Relaxed structures: HfTiNi2Ge4

In HfTiNi2Ge4, every Ni atom was replaced by Co or Pd. Each began in the structure of HfTiNi2Ge4, and the atoms and the lattice relaxed within its symmetry.

HfTiNi2Ge4 (P4mm), relaxed in PBEsol:
{"group": "P4mm", "cell": {"a": 3.732, "c": 8.525}, "sites": [["Ge", "1a", 0, 0, 0.5656], ["Ge", "1b", 0.5, 0.5, 0.9083], ["Ge", "2c", 0, 0.5, 0.2529], ["Hf", "1a", 0, 0, 0.9994], ["Ni", "2c", 0, 0.5, 0.7373], ["Ti", "1b", 0.5, 0.5, 0.4905]]}

HfTiNi2Ge4 (P4mm), relaxed in HISS:
{"group": "P4mm", "cell": {"a": 3.769, "c": 8.405}, "sites": [["Ge", "1a", 0, 0, 0.5711], ["Ge", "1b", 0.5, 0.5, 0.9008], ["Ge", "2c", 0, 0.5, 0.2557], ["Hf", "1a", 0, 0, 0.996], ["Ni", "2c", 0, 0.5, 0.7347], ["Ti", "1b", 0.5, 0.5, 0.4954]]}

HfTiNi2Ge4 (P4mm), relaxed in HSE06:
{"group": "P4mm", "cell": {"a": 3.785, "c": 8.446}, "sites": [["Ge", "1a", 0, 0, 0.5702], ["Ge", "1b", 0.5, 0.5, 0.9024], ["Ge", "2c", 0, 0.5, 0.255], ["Hf", "1a", 0, 0, 0.9963], ["Ni", "2c", 0, 0.5, 0.7353], ["Ti", "1b", 0.5, 0.5, 0.4948]]}

HfTiCo2Ge4 (P4mm), relaxed in PBEsol:
{"group": "P4mm", "cell": {"a": 3.732, "c": 8.433}, "sites": [["Co", "2c", 0, 0.5, 0.7367], ["Ge", "1a", 0, 0, 0.5684], ["Ge", "1b", 0.5, 0.5, 0.9045], ["Ge", "2c", 0, 0.5, 0.2535], ["Hf", "1a", 0, 0, 0.9947], ["Ti", "1b", 0.5, 0.5, 0.4963]]}

HfTiCo2Ge4 (P4mm), relaxed in HSE06:
{"group": "P4mm", "cell": {"a": 3.749, "c": 8.464}, "sites": [["Co", "2c", 0, 0.5, 0.7353], ["Ge", "1a", 0, 0, 0.5726], ["Ge", "1b", 0.5, 0.5, 0.8986], ["Ge", "2c", 0, 0.5, 0.2554], ["Hf", "1a", 0, 0, 0.9955], ["Ti", "1b", 0.5, 0.5, 0.4963]]}

HfTiPd2Ge4 (P4mm), relaxed in PBEsol:
{"group": "P4mm", "cell": {"a": 3.823, "c": 8.773}, "sites": [["Ge", "1a", 0, 0, 0.5423], ["Ge", "1b", 0.5, 0.5, 0.935], ["Ge", "2c", 0, 0.5, 0.2521], ["Hf", "1a", 0, 0, 0.0076], ["Pd", "2c", 0, 0.5, 0.7376], ["Ti", "1b", 0.5, 0.5, 0.48]]}

HfTiPd2Ge4 (P4mm), relaxed in HISS:
{"group": "P4mm", "cell": {"a": 3.826, "c": 8.823}, "sites": [["Ge", "1a", 0, 0, 0.5443], ["Ge", "1b", 0.5, 0.5, 0.9316], ["Ge", "2c", 0, 0.5, 0.254], ["Hf", "1a", 0, 0, 0.0086], ["Pd", "2c", 0, 0.5, 0.736], ["Ti", "1b", 0.5, 0.5, 0.4796]]}

HfTiPd2Ge4 (P4mm), relaxed in HSE06:
{"group": "P4mm", "cell": {"a": 3.839, "c": 8.856}, "sites": [["Ge", "1a", 0, 0, 0.5448], ["Ge", "1b", 0.5, 0.5, 0.9314], ["Ge", "2c", 0, 0.5, 0.2534], ["Hf", "1a", 0, 0, 0.0088], ["Pd", "2c", 0, 0.5, 0.7366], ["Ti", "1b", 0.5, 0.5, 0.4792]]}

HfTiPd2Ge4 (P4mm), held on the lattice of HfTiNi2Ge4, relaxed in r2SCAN:
{"group": "P4mm", "cell": {"a": 3.746, "c": 8.632}, "sites": [["Ge", "1a", 0, 0, 0.5382], ["Ge", "1b", 0.5, 0.5, 0.9384], ["Ge", "2c", 0, 0.5, 0.2525], ["Hf", "1a", 0, 0, 0.0092], ["Pd", "2c", 0, 0.5, 0.7371], ["Ti", "1b", 0.5, 0.5, 0.4793]]}

HfTiPd2Ge4 (P4mm), held on the lattice of HfTiNi2Ge4, relaxed in PBEsol:
{"group": "P4mm", "cell": {"a": 3.732, "c": 8.525}, "sites": [["Ge", "1a", 0, 0, 0.5354], ["Ge", "1b", 0.5, 0.5, 0.9415], ["Ge", "2c", 0, 0.5, 0.2523], ["Hf", "1a", 0, 0, 0.0077], ["Pd", "2c", 0, 0.5, 0.7372], ["Ti", "1b", 0.5, 0.5, 0.4807]]}

HfTiPd2Ge4 (P4mm), held on the lattice of HfTiNi2Ge4, relaxed in HSE06:
{"group": "P4mm", "cell": {"a": 3.784, "c": 8.448}, "sites": [["Ge", "1a", 0, 0, 0.5362], ["Ge", "1b", 0.5, 0.5, 0.9401], ["Ge", "2c", 0, 0.5, 0.2537], ["Hf", "1a", 0, 0, 0.0059], ["Pd", "2c", 0, 0.5, 0.7361], ["Ti", "1b", 0.5, 0.5, 0.4824]]}
